Relaxed structures: Pd2Ni6GeSi7

In Pd2Ni6GeSi7, every Ni atom was replaced by Co or Pt. Each began in the structure of Pd2Ni6GeSi7, and the atoms and the lattice relaxed within its symmetry.

Pd2Ni6GeSi7 (Pm), relaxed in r2SCAN (VASP) (doubtful: the result may have an error that comes from the set-up or the analysis):
{"group": "Pm", "cell": {"a": 7.781, "b": 3.389, "c": 7.82, "beta": 95.33}, "sites": [["Ge", "1a", 0.8818, 0, 0.8132], ["Ni", "1a", 0.1015, 0, 0.4034], ["Ni", "1a", 0.4085, 0, 0.5997], ["Ni", "1a", 0.5961, 0, 0.9035], ["Ni", "1a", 0.9098, 0, 0.1072], ["Ni", "1b", 0.0984, 0.5, 0.9053], ["Ni", "1b", 0.5893, 0.5, 0.4039], ["Pd", "1b", 0.4048, 0.5, 0.0929], ["Pd", "1b", 0.9036, 0.5, 0.5831], ["Si", "1a", 0.2973, 0, 0.868], ["Si", "1a", 0.378, 0, 0.3122], ["Si", "1a", 0.7941, 0, 0.3684], ["Si", "1b", 0.1119, 0.5, 0.2031], ["Si", "1b", 0.2091, 0.5, 0.6172], ["Si", "1b", 0.6063, 0.5, 0.7003], ["Si", "1b", 0.7094, 0.5, 0.1188]]}

Pd2Co6GeSi7 (Pm), relaxed in r2SCAN (VASP) (doubtful: the result may have an error that comes from the set-up or the analysis):
{"group": "Pm", "cell": {"a": 7.945, "b": 3.151, "c": 8.017, "beta": 97.51}, "sites": [["Co", "1a", 0.105, 0, 0.398], ["Co", "1a", 0.4018, 0, 0.6033], ["Co", "1a", 0.6008, 0, 0.8988], ["Co", "1a", 0.9019, 0, 0.1095], ["Co", "1b", 0.1031, 0.5, 0.9015], ["Co", "1b", 0.5954, 0.5, 0.4009], ["Ge", "1a", 0.8783, 0, 0.8246], ["Pd", "1b", 0.4019, 0.5, 0.0966], ["Pd", "1b", 0.9025, 0.5, 0.5891], ["Si", "1a", 0.3041, 0, 0.8619], ["Si", "1a", 0.3755, 0, 0.3234], ["Si", "1a", 0.8014, 0, 0.3631], ["Si", "1b", 0.1157, 0.5, 0.1952], ["Si", "1b", 0.2019, 0.5, 0.6198], ["Si", "1b", 0.61, 0.5, 0.6922], ["Si", "1b", 0.7006, 0.5, 0.1222]]}

Pd2Pt6GeSi7 (Pm), relaxed in r2SCAN (GPAW) (doubtful: the result may have an error that comes from the set-up or the analysis):
{"group": "Pm", "cell": {"a": 8.251, "b": 3.587, "c": 8.273, "beta": 93.78}, "sites": [["Ge", "1a", 0.8824, 0, 0.7982], ["Pd", "1b", 0.4065, 0.5, 0.103], ["Pd", "1b", 0.9049, 0.5, 0.5887], ["Pt", "1a", 0.0949, 0, 0.4012], ["Pt", "1a", 0.401, 0, 0.5953], ["Pt", "1a", 0.5885, 0, 0.904], ["Pt", "1a", 0.9005, 0, 0.0996], ["Pt", "1b", 0.1063, 0.5, 0.9065], ["Pt", "1b", 0.6002, 0.5, 0.4039], ["Si", "1a", 0.2985, 0, 0.8792], ["Si", "1a", 0.381, 0, 0.3026], ["Si", "1a", 0.7983, 0, 0.3777], ["Si", "1b", 0.1214, 0.5, 0.202], ["Si", "1b", 0.1994, 0.5, 0.6196], ["Si", "1b", 0.6157, 0.5, 0.7001], ["Si", "1b", 0.7004, 0.5, 0.1185]]}

Pd2Pt6GeSi7 (Pm), held on the lattice of Pd2Ni6GeSi7, relaxed in PBEsol (VASP) (doubtful: the result may have an error that comes from the set-up or the analysis):
{"group": "Pm", "cell": {"a": 7.741, "b": 3.384, "c": 7.783, "beta": 94.91}, "sites": [["Ge", "1a", 0.8749, 0, 0.7897], ["Pd", "1b", 0.4016, 0.5, 0.0897], ["Pd", "1b", 0.9009, 0.5, 0.5783], ["Pt", "1a", 0.099, 0, 0.4139], ["Pt", "1a", 0.4129, 0, 0.599], ["Pt", "1a", 0.5937, 0, 0.9169], ["Pt", "1a", 0.9132, 0, 0.1016], ["Pt", "1b", 0.0927, 0.5, 0.9029], ["Pt", "1b", 0.5874, 0.5, 0.4004], ["Si", "1a", 0.294, 0, 0.8756], ["Si", "1a", 0.3752, 0, 0.2941], ["Si", "1a", 0.7933, 0, 0.3735], ["Si", "1b", 0.1279, 0.5, 0.2071], ["Si", "1b", 0.2043, 0.5, 0.6263], ["Si", "1b", 0.624, 0.5, 0.7057], ["Si", "1b", 0.7051, 0.5, 0.1251]]}

Pd2Pt6GeSi7 (Pm), held on the lattice of Pd2Ni6GeSi7, relaxed in r2SCAN (VASP) (doubtful: the result may have an error that comes from the set-up or the analysis):
{"group": "Pm", "cell": {"a": 7.781, "b": 3.389, "c": 7.82, "beta": 95.33}, "sites": [["Ge", "1a", 0.8742, 0, 0.7912], ["Pd", "1b", 0.4022, 0.5, 0.0915], ["Pd", "1b", 0.9016, 0.5, 0.5803], ["Pt", "1a", 0.0985, 0, 0.4122], ["Pt", "1a", 0.4113, 0, 0.5985], ["Pt", "1a", 0.5931, 0, 0.9154], ["Pt", "1a", 0.9115, 0, 0.1014], ["Pt", "1b", 0.0946, 0.5, 0.903], ["Pt", "1b", 0.5893, 0.5, 0.4007], ["Si", "1a", 0.2948, 0, 0.8745], ["Si", "1a", 0.3744, 0, 0.2956], ["Si", "1a", 0.7943, 0, 0.3728], ["Si", "1b", 0.1284, 0.5, 0.2061], ["Si", "1b", 0.2036, 0.5, 0.6266], ["Si", "1b", 0.624, 0.5, 0.7046], ["Si", "1b", 0.7042, 0.5, 0.1256]]}
